Computed properties of La4Al3InO12 (P-1)

This crystal was derived from LaInO3 (Pnma) by replacing 75% of the In by Ga in an ordered pattern, then replacing Ga by Al.

VASP relaxed the cell in r2SCAN, with PBE PAW potentials (O, Al, In_d, La), a 520 eV cutoff, Gaussian smearing of 0.02 eV. That geometry also served for the hybrid HSE06 (VASP). A copy was also relaxed with PBEsol (VASP).

Computing times, on virtual CPUs of a shared Intel Xeon server
Method | k-points | One run
r2SCAN (VASP) | 4×3×4 | 3.5 min on 6 CPUs
PBEsol (VASP) | 4×3×4 | 3 min on 4 CPUs
mBEEF (VASP) | 4×3×4 | 5.1 min on 4 CPUs
r2SCANh (VASP) | 2×2×2 | 4.5 min on 16 CPUs
HSE06 (VASP) | 2×2×2 | 3.4 min on 16 CPUs
One run is the wall time to compute the 20-atom cell from scratch, at fixed geometry with those k-points, plus any analysis of its bands, orbitals and charges, which differs between methods.

Method | Band gap (eV) | Formation energy (eV/atom) | Volume per atom (Å³) | Harmonic-mean electron mass (m_e)
r2SCAN | 4.74 | −3.435 | 11.69 | 1.435
HSE06 | 5.80 | n/a | n/a | n/a
PBEsol | 4.34 | −3.203 | 11.58 | n/a

In r2SCAN the gap is indirect; the valence edge is mainly O p; the conduction edge is mainly La d and La f.

At 0 K, the machine-learned potential MACE-MPA-0 finds no imaginary vibration in a supercell of 80 atoms.

The crystal is triclinic (P-1). Its primitive cell in POSCAR format:
La4Al3InO12
1.0
5.4585 -0.0244 0.0024
-0.0347 7.7966 0.0039
0.0027 0.003 5.4935
O Al In La
12 3 1 4
Direct
0.495 0.245 0.5541
0.505 0.755 0.4459
0.0007 0.7677 0.0549
0.9993 0.2323 0.9451
0.2117 0.5256 0.6795
0.7883 0.4744 0.3205
0.3186 0.4712 0.2141
0.6814 0.5288 0.7859
0.756 0.9741 0.7414
0.244 0.0259 0.2586
0.7414 0.0268 0.2429
0.2586 0.9732 0.7571
0 0 0
0.5 0 0.5
0.5 0.5 0.5
0 0.5 0
0.0107 0.2416 0.4994
0.9893 0.7584 0.5006
0.4929 0.7597 0.0019
0.5071 0.2403 0.9981